Relaxed structures: Mg3MnO4

One point defect at a time was put into Mg3MnO4: O vacancy (next to 4 Mg and 2 Mn); Mn vacancy; H interstitial. The perfect cell has 32 atoms. Its lattice was held, and the atoms relaxed.

A neutral O vacancy (next to 4 Mg and 2 Mn) in Mg3MnO4 (Pm-3m), 32-atom cell, spin-polarized, relaxed in PBEsol (VASP):
{"group": "Cmmm", "cell": {"a": 8.524, "b": 8.524, "c": 8.524}, "sites": [["Mg", "4g", 0.2433, 0, 0], ["Mg", "4h", 0.249, 0, 0.5], ["Mg", "4k", 0, 0, 0.2479], ["Mg", "4l", 0, 0.5, 0.2528], ["Mg", "8m", 0.25, 0.25, 0.2496], ["Mn", "4i", 0, 0.2643, 0], ["Mn", "4j", 0, 0.2491, 0.5], ["O", "2a", 0, 0, 0], ["O", "2c", 0, 0.5, 0.5], ["O", "2d", 0, 0, 0.5], ["O", "4e", 0.25, 0.25, 0], ["O", "4f", 0.25, 0.25, 0.5], ["O", "8n", 0, 0.2504, 0.2485], ["O", "8o", 0.2486, 0, 0.2514]]}

A neutral Mn vacancy in Mg3MnO4 (Pm-3m), 32-atom cell, spin-polarized, relaxed in PBEsol (VASP):
{"group": "P4/mmm", "cell": {"a": 6.028, "c": 8.524}, "sites": [["Mg", "2e", 0, 0.5, 0.5], ["Mg", "2f", 0, 0.5, 0], ["Mg", "8r", 0.2479, 0.2479, 0.2458], ["Mn", "1b", 0, 0, 0.5], ["Mn", "1c", 0.5, 0.5, 0], ["Mn", "1d", 0.5, 0.5, 0.5], ["O", "2g", 0, 0, 0.2747], ["O", "2h", 0.5, 0.5, 0.2606], ["O", "4i", 0, 0.5, 0.249], ["O", "4j", 0.2722, 0.2722, 0], ["O", "4k", 0.2464, 0.2464, 0.5]]}

A neutral H interstitial in Mg3MnO4 (Pm-3m), 32-atom cell, spin-polarized, relaxed in PBEsol (VASP):
33
Lattice="4.2622 0 4.2622 4.2622 0 -4.2622 0 8.5244 0" pbc="T T T"
O 4.251 4.254 -2.165
Mg 4.271 2.124 -2.118
Mg 2.137 4.289 -2.125
O 2.14 6.424 -2.122
Mg 4.253 6.385 -2.147
Mg 2.143 8.516 -2.119
O 4.268 8.513 -2.12
O 6.395 -0.001 0.003
Mg 2.144 2.124 0.009
O 4.268 2.134 0.006
Mg 6.38 2.098 0.026
O 2.097 4.254 -0.011
Mn 4.24 4.28 -0.023
Mg 2.115 6.385 -0.009
O 4.245 6.404 -0.017
Mg 6.383 6.413 0.005
Mn 0.012 8.49 0.012
O 2.143 8.513 0.006
Mn 4.256 8.506 -0.006
O 0.095 2.027 0.095
O 6.314 4.36 0.071
O 4.266 -0.001 2.133
O 2.139 2.114 2.139
Mg 4.289 2.098 2.118
O 6.392 2.126 2.13
Mg 2.083 4.286 2.083
O 4.333 4.36 2.052
O 2.124 6.392 2.124
Mg 4.267 6.413 2.121
Mg 2.13 8.514 2.13
H 3.311 3.289 3.311
Mn 4.139 4.187 4.139
O 4.255 6.365 4.255
